Relaxed structures: GeSi2N4

The amount of C in GeSi2N4 was varied, by putting it in place of one N atom (site 2 of 4) in cells of 28 and 14 atoms. In each cell the atoms and the lattice relaxed.

C substituting for N (site 2 of 4) in GeSi2N4 (Cc), 6.25% C, spin-polarized, relaxed in PBE (VASP):
28
Lattice="6.597 0.003 0.0521 -0.0393 -4.743 -4.6866 -0.0351 4.7374 -4.6809" pbc="T T T"
C 1.746 0.013 -7.317
N 6.302 -2.121 -6.996
N 4.752 0.316 -6.926
N 3.482 -2.496 -6.692
N 0.157 2.309 -6.742
Ge 3.265 -0.654 -6.389
Si 2.412 -3.566 -5.816
Si 5.732 1.189 -5.809
Si -0.039 -1.774 -5.319
Si 3.258 2.968 -5.253
N 0.163 -0.024 -5.068
N 1.396 -2.63 -4.697
N 4.696 2.077 -4.655
N 3.122 -0.333 -4.584
N 6.359 4.401 -4.594
N 5.143 -2.271 -4.356
N 1.823 2.44 -4.4
Ge 1.639 0.617 -4.086
Ge 4.908 -4.099 -4.043
Si 4.11 -1.172 -3.455
Si 0.749 3.525 -3.511
Si 1.63 -2.913 -2.939
Si 4.917 1.749 -2.913
N 5.099 0.022 -2.641
N 3.08 -2.046 -2.318
N 1.461 0.332 -2.276
Ge 6.573 -0.612 -1.703
N 3.414 -0.02 -0.238

C substituting for N (site 2 of 4) in GeSi2N4 (Cc), 12.5% C, spin-polarized, relaxed in PBE (VASP):
14
Lattice="3.2255 -0.0033 -4.6117 -3.3894 -0.0089 -4.7264 3.3115 4.7953 0.0634" pbc="T T T"
Si 1.521 1.816 -7.579
N 2.958 2.681 -6.955
N 0.11 2.305 -6.692
Si -0.938 1.198 -5.847
Si 3.22 2.988 -5.229
N 3.382 4.77 -4.922
N 4.658 2.128 -4.607
N -0.251 4.434 -4.606
N 1.797 2.464 -4.36
Ge 1.606 0.638 -4.043
Si 0.741 3.572 -3.481
C -1.529 0.012 -2.686
N 1.472 0.328 -2.242
Ge 3.286 4.149 -1.674
